Relaxed structures: Co2WSi2

In Co2WSi2, a fraction x of the W atoms was replaced by Ru. Every composition used one cell of 10 atoms with 2 of these sites, and the atoms and the lattice relaxed.

Co2WSi2 (started in Fmmm), relaxed in mBEEF (VASP):
{"group": "I4/mmm", "cell": {"a": 3.49, "c": 9.724}, "sites": [["Co", "4d", 0, 0.5, 0.25], ["Si", "4e", 0, 0, 0.383], ["W", "2a", 0, 0, 0]]}

Co2WSi2 (Fmmm), relaxed in AM05 (SIESTA):
{"group": "Fmmm", "cell": {"a": 4.973, "b": 4.976, "c": 9.792}, "sites": [["Co", "8f", 0.25, 0.25, 0.25], ["Si", "8i", 0, 0, 0.3833], ["W", "4a", 0, 0, 0]]}

Co4RuWSi4 (Cmmm), unstable to distortion according to a learned potential, relaxed in PBEsol (our DFT code):
{"group": "Cmmm", "cell": {"a": 4.955, "b": 9.842, "c": 4.957}, "sites": [["Co", "8m", 0.25, 0.25, 0.2517], ["Ru", "2a", 0, 0, 0], ["Si", "4i", 0, 0.3829, 0], ["Si", "4j", 0, 0.1166, 0.5], ["W", "2c", 0, 0.5, 0.5]]}

Co4RuWSi4 (Cmmm), unstable to distortion according to a learned potential, relaxed in LDA (VASP):
{"group": "Cmmm", "cell": {"a": 4.919, "b": 9.808, "c": 4.922}, "sites": [["Co", "8m", 0.25, 0.25, 0.2518], ["Ru", "2a", 0, 0, 0], ["Si", "4i", 0, 0.3828, 0], ["Si", "4j", 0, 0.1166, 0.5], ["W", "2c", 0, 0.5, 0.5]]}

Co4RuWSi4 (Cmmm), unstable to distortion according to a learned potential, relaxed in mBEEF (VASP):
{"group": "Cmmm", "cell": {"a": 4.928, "b": 9.767, "c": 4.927}, "sites": [["Co", "8m", 0.25, 0.25, 0.2518], ["Ru", "2a", 0, 0, 0], ["Si", "4i", 0, 0.3831, 0], ["Si", "4j", 0, 0.1166, 0.5], ["W", "2c", 0, 0.5, 0.5]]}

Co4RuWSi4 (Cmmm), unstable to distortion according to a learned potential, relaxed in r2SCAN+rVV10 (our DFT code):
{"group": "Cmmm", "cell": {"a": 4.951, "b": 9.839, "c": 4.954}, "sites": [["Co", "8m", 0.25, 0.25, 0.2518], ["Ru", "2a", 0, 0, 0], ["Si", "4i", 0, 0.3827, 0], ["Si", "4j", 0, 0.1168, 0.5], ["W", "2c", 0, 0.5, 0.5]]}

Co4RuWSi4 (Cmmm), unstable to distortion according to a learned potential, relaxed in HSE06 (our DFT code):
{"group": "Cmmm", "cell": {"a": 4.926, "b": 9.857, "c": 4.925}, "sites": [["Co", "8m", 0.25, 0.25, 0.2518], ["Ru", "2a", 0, 0, 0], ["Si", "4i", 0, 0.3809, 0], ["Si", "4j", 0, 0.1186, 0.5], ["W", "2c", 0, 0.5, 0.5]]}

Co4RuWSi4 (Cmmm), unstable to distortion according to a learned potential, relaxed in AM05 (SIESTA):
{"group": "Cmmm", "cell": {"a": 4.953, "b": 9.876, "c": 4.956}, "sites": [["Co", "8m", 0.25, 0.25, 0.2515], ["Ru", "2a", 0, 0, 0], ["Si", "4i", 0, 0.3839, 0], ["Si", "4j", 0, 0.1157, 0.5], ["W", "2c", 0, 0.5, 0.5]]}

Co2RuSi2 (Fmmm), relaxed in r2SCAN (our DFT code):
{"group": "Fmmm", "cell": {"a": 4.919, "b": 4.921, "c": 10.002}, "sites": [["Co", "8f", 0.25, 0.25, 0.25], ["Ru", "4a", 0, 0, 0], ["Si", "8i", 0, 0, 0.3842]]}

Co2RuSi2 (Fmmm), relaxed in PBEsol (our DFT code):
{"group": "Fmmm", "cell": {"a": 4.866, "b": 4.869, "c": 10.134}, "sites": [["Co", "8f", 0.25, 0.25, 0.25], ["Ru", "4a", 0, 0, 0], ["Si", "8i", 0, 0, 0.3857]]}

Co2RuSi2 (Fmmm), relaxed in LDA (VASP):
{"group": "Fmmm", "cell": {"a": 4.828, "b": 4.831, "c": 10.106}, "sites": [["Co", "8f", 0.25, 0.25, 0.25], ["Ru", "4a", 0, 0, 0], ["Si", "8i", 0, 0, 0.3857]]}

Co2RuSi2 (Fmmm), relaxed in mBEEF (VASP):
{"group": "Fmmm", "cell": {"a": 4.88, "b": 4.882, "c": 9.914}, "sites": [["Co", "8f", 0.25, 0.25, 0.25], ["Ru", "4a", 0, 0, 0], ["Si", "8i", 0, 0, 0.3846]]}

Co2RuSi2 (Fmmm), relaxed in r2SCAN+rVV10 (our DFT code):
{"group": "Fmmm", "cell": {"a": 4.904, "b": 4.907, "c": 9.996}, "sites": [["Co", "8f", 0.25, 0.25, 0.25], ["Ru", "4a", 0, 0, 0], ["Si", "8i", 0, 0, 0.3845]]}

Co2RuSi2 (Fmmm), relaxed in HSE06 (our DFT code):
{"group": "Fmmm", "cell": {"a": 4.891, "b": 4.894, "c": 9.927}, "sites": [["Co", "8f", 0.25, 0.25, 0.25], ["Ru", "4a", 0, 0, 0], ["Si", "8i", 0, 0, 0.3832]]}
